Relaxed structures: TaMoIr2

In TaMoIr2, one Ir atom in 16 was replaced by Mn or Pt. All runs used one cell of 32 atoms, in which the atoms and the lattice relaxed.

TaMoIr2 (P4/mmm), relaxed in HSE06:
{"group": "P4/mmm", "cell": {"a": 3.949, "c": 3.874}, "sites": [["Ir", "2e", 0, 0.5, 0.5], ["Mo", "1c", 0.5, 0.5, 0], ["Ta", "1a", 0, 0, 0]]}

Mn substituting for Ir in TaMoIr2 (P4/mmm), 1 in 16, spin-polarized, relaxed in r2SCAN:
{"group": "Immm", "cell": {"a": 7.882, "b": 7.934, "c": 15.622}, "sites": [["Ir", "2a", 0, 0, 0], ["Ir", "2b", 0, 0.5, 0.5], ["Ir", "2c", 0, 0, 0.5], ["Ir", "4i", 0, 0, 0.2512], ["Ir", "4j", 0, 0.5, 0.248], ["Ir", "8k", 0.25, 0.25, 0.25], ["Ir", "8n", 0.2463, 0.253, 0], ["Mn", "2d", 0, 0.5, 0], ["Mo", "8m", 0.2473, 0.5, 0.3752], ["Mo", "8m", 0.2485, 0, 0.3745], ["Ta", "8l", 0, 0.244, 0.1272], ["Ta", "8l", 0, 0.2519, 0.3755]]}

Mn substituting for Ir in TaMoIr2 (P4/mmm), 1 in 16, spin-polarized, relaxed in PBEsol:
{"group": "Immm", "cell": {"a": 7.824, "b": 7.895, "c": 15.538}, "sites": [["Ir", "2a", 0, 0, 0], ["Ir", "2b", 0, 0.5, 0.5], ["Ir", "2c", 0, 0, 0.5], ["Ir", "4i", 0, 0, 0.251], ["Ir", "4j", 0, 0.5, 0.2503], ["Ir", "8k", 0.25, 0.25, 0.25], ["Ir", "8n", 0.2467, 0.2525, 0], ["Mn", "2d", 0, 0.5, 0], ["Mo", "8m", 0.2462, 0.5, 0.1238], ["Mo", "8m", 0.2495, 0.5, 0.3749], ["Ta", "8l", 0, 0.2469, 0.1262], ["Ta", "8l", 0, 0.2503, 0.3755]]}

Mn substituting for Ir in TaMoIr2 (P4/mmm), 1 in 16, spin-polarized, relaxed in HSE06 (doubtful):
{"group": "Immm", "cell": {"a": 7.869, "b": 7.911, "c": 15.589}, "sites": [["Ir", "2a", 0, 0, 0], ["Ir", "2b", 0, 0.5, 0.5], ["Ir", "2c", 0, 0, 0.5], ["Ir", "4i", 0, 0, 0.2508], ["Ir", "4j", 0, 0.5, 0.2457], ["Ir", "8k", 0.25, 0.25, 0.25], ["Ir", "8n", 0.2471, 0.2525, 0], ["Mn", "2d", 0, 0.5, 0], ["Mo", "8m", 0.2442, 0, 0.3736], ["Mo", "8m", 0.2458, 0.5, 0.3751], ["Ta", "8l", 0, 0.2418, 0.1277], ["Ta", "8l", 0, 0.253, 0.3753]]}

Pt substituting for Ir in TaMoIr2 (P4/mmm), 1 in 16, relaxed in r2SCAN:
{"group": "Immm", "cell": {"a": 7.922, "b": 7.925, "c": 15.585}, "sites": [["Ir", "2b", 0, 0.5, 0.5], ["Ir", "2c", 0, 0, 0.5], ["Ir", "2d", 0, 0.5, 0], ["Ir", "4i", 0, 0, 0.2489], ["Ir", "4j", 0, 0.5, 0.2498], ["Ir", "8k", 0.25, 0.25, 0.25], ["Ir", "8n", 0.2492, 0.2492, 0], ["Mo", "8l", 0, 0.2488, 0.3749], ["Mo", "8l", 0, 0.2524, 0.126], ["Pt", "2a", 0, 0, 0], ["Ta", "8m", 0.2476, 0.5, 0.3741], ["Ta", "8m", 0.2494, 0, 0.3752]]}

Pt substituting for Ir in TaMoIr2 (P4/mmm), 1 in 16, relaxed in PBEsol:
{"group": "Immm", "cell": {"a": 7.873, "b": 7.873, "c": 15.555}, "sites": [["Ir", "2a", 0, 0, 0], ["Ir", "2b", 0, 0.5, 0.5], ["Ir", "2c", 0, 0, 0.5], ["Ir", "4i", 0, 0, 0.2502], ["Ir", "4j", 0, 0.5, 0.2492], ["Ir", "8k", 0.25, 0.25, 0.25], ["Ir", "8n", 0.2493, 0.2508, 0], ["Mo", "8m", 0.2479, 0, 0.3742], ["Mo", "8m", 0.2491, 0.5, 0.375], ["Pt", "2d", 0, 0.5, 0], ["Ta", "8l", 0, 0.248, 0.1259], ["Ta", "8l", 0, 0.2505, 0.3751]]}

Pt substituting for Ir in TaMoIr2 (P4/mmm), 1 in 16, relaxed in HSE06:
{"group": "Immm", "cell": {"a": 7.889, "b": 7.898, "c": 15.536}, "sites": [["Ir", "2a", 0, 0, 0], ["Ir", "2c", 0, 0, 0.5], ["Ir", "2d", 0, 0.5, 0], ["Ir", "4i", 0, 0, 0.2501], ["Ir", "4j", 0, 0.5, 0.2513], ["Ir", "8k", 0.25, 0.25, 0.25], ["Ir", "8n", 0.2491, 0.2508, 0.5], ["Mo", "8l", 0, 0.2475, 0.374], ["Mo", "8l", 0, 0.2513, 0.1251], ["Pt", "2b", 0, 0.5, 0.5], ["Ta", "8m", 0.2475, 0, 0.1261], ["Ta", "8m", 0.2494, 0.5, 0.1248]]}
